Relaxed structures: Ga4PAs3

In Ga4PAs3, one P atom in 4 was replaced by Si or Se. All runs used one cell of 32 atoms, in which the atoms and the lattice relaxed.

Si substituting for P in Ga4PAs3 (Amm2), 1 in 4, relaxed in PBE (VASP):
{"group": "Cmm2", "cell": {"a": 8.053, "b": 16.132, "c": 11.37}, "sites": [["As", "2a", 0, 0, 0.3748], ["As", "2b", 0, 0.5, 0.3743], ["As", "4e", 0, 0.2487, 0.8733], ["As", "8f", 0.2481, 0.1246, 0.125], ["As", "8f", 0.25, 0.1261, 0.6246], ["Ga", "4c", 0.25, 0.25, 0.0002], ["Ga", "4c", 0.25, 0.25, 0.4946], ["Ga", "4d", 0.2492, 0.5, 0.9937], ["Ga", "4d", 0.2496, 0.5, 0.502], ["Ga", "4e", 0, 0.1208, 0.753], ["Ga", "4e", 0, 0.129, 0.254], ["Ga", "4e", 0, 0.3723, 0.2512], ["Ga", "4e", 0, 0.3778, 0.7538], ["P", "2a", 0, 0, 0.8764], ["P", "4e", 0, 0.2511, 0.3751], ["Si", "2b", 0, 0.5, 0.8745]]}

Se substituting for P in Ga4PAs3 (Amm2), 1 in 4, relaxed in PBE (VASP):
{"group": "Cmm2", "cell": {"a": 8.126, "b": 16.177, "c": 11.439}, "sites": [["As", "2a", 0, 0, 0.3743], ["As", "2b", 0, 0.5, 0.3748], ["As", "4e", 0, 0.2493, 0.876], ["As", "8f", 0.2465, 0.1252, 0.623], ["As", "8f", 0.2489, 0.1261, 0.1273], ["Ga", "4c", 0.25, 0.25, 0.0003], ["Ga", "4c", 0.25, 0.25, 0.4936], ["Ga", "4d", 0.2341, 0, 0.0031], ["Ga", "4d", 0.2499, 0, 0.4985], ["Ga", "4e", 0, 0.1226, 0.7532], ["Ga", "4e", 0, 0.1291, 0.2543], ["Ga", "4e", 0, 0.37, 0.7425], ["Ga", "4e", 0, 0.3725, 0.2528], ["P", "2a", 0, 0, 0.8747], ["P", "4e", 0, 0.2511, 0.3759], ["Se", "2b", 0, 0.5, 0.8749]]}
